Relaxed structures: MnCr2O4

One point defect at a time was put into MnCr2O4: Cr vacancy; Mn vacancy (site 2 of 2). The perfect cell has 28 atoms. Its lattice was held, and the atoms relaxed.

A neutral Cr vacancy in MnCr2O4 (F-43m), 28-atom cell, spin-polarized, relaxed in PBEsol:
27
Lattice="0 -4.1801 -4.1801 0 -4.1801 4.1801 -8.3603 0 0" pbc="T T T"
Cr -3.177 -3.158 -3.134
O -1.155 -3.015 -3.016
O -1.155 -1.165 -1.165
Cr -7.26 -5.239 -1.093
O -3.047 -3.032 -1.148
O -5.428 -5.395 -0.978
O -7.41 -3.225 -0.956
Cr -1.051 -3.136 -1.044
Cr -3.177 -1.046 -1.023
O -0.931 -5.115 -0.915
Mn -4.234 -4.189 0.009
Mn -0.014 -0.022 0.022
O -2.978 -0.85 0.85
O -5.032 -7.241 0.891
O -7.441 -5.111 0.931
O -0.931 -3.265 0.935
Cr -1.044 -5.235 1.055
Cr -7.26 -3.087 1.059
O -3.009 -5.338 1.158
O -5.428 -3.202 1.214
O -7.454 -1.246 1.246
Mn -6.196 -6.259 2.079
Mn -2.098 -2.063 2.063
O -5.032 -5.071 3.061
O -7.218 -3.05 3.05
Cr -5.238 -3.117 3.117
O -3.236 -3.224 3.224

A neutral Mn vacancy (site 2 of 2) in MnCr2O4 (F-43m), 28-atom cell, spin-polarized, relaxed in PBEsol:
{"group": "P-4m2", "cell": {"a": 5.912, "c": 8.36}, "sites": [["Cr", "4j", 0, 0.2503, 0.6285], ["Cr", "4k", 0.2441, 0.5, 0.8744], ["Mn", "1c", 0.5, 0.5, 0.5], ["Mn", "2g", 0, 0.5, 0.2465], ["O", "4j", 0, 0.223, 0.3873], ["O", "4j", 0, 0.2896, 0.854], ["O", "4k", 0.2244, 0.5, 0.6353], ["O", "4k", 0.2764, 0.5, 0.1104]]}
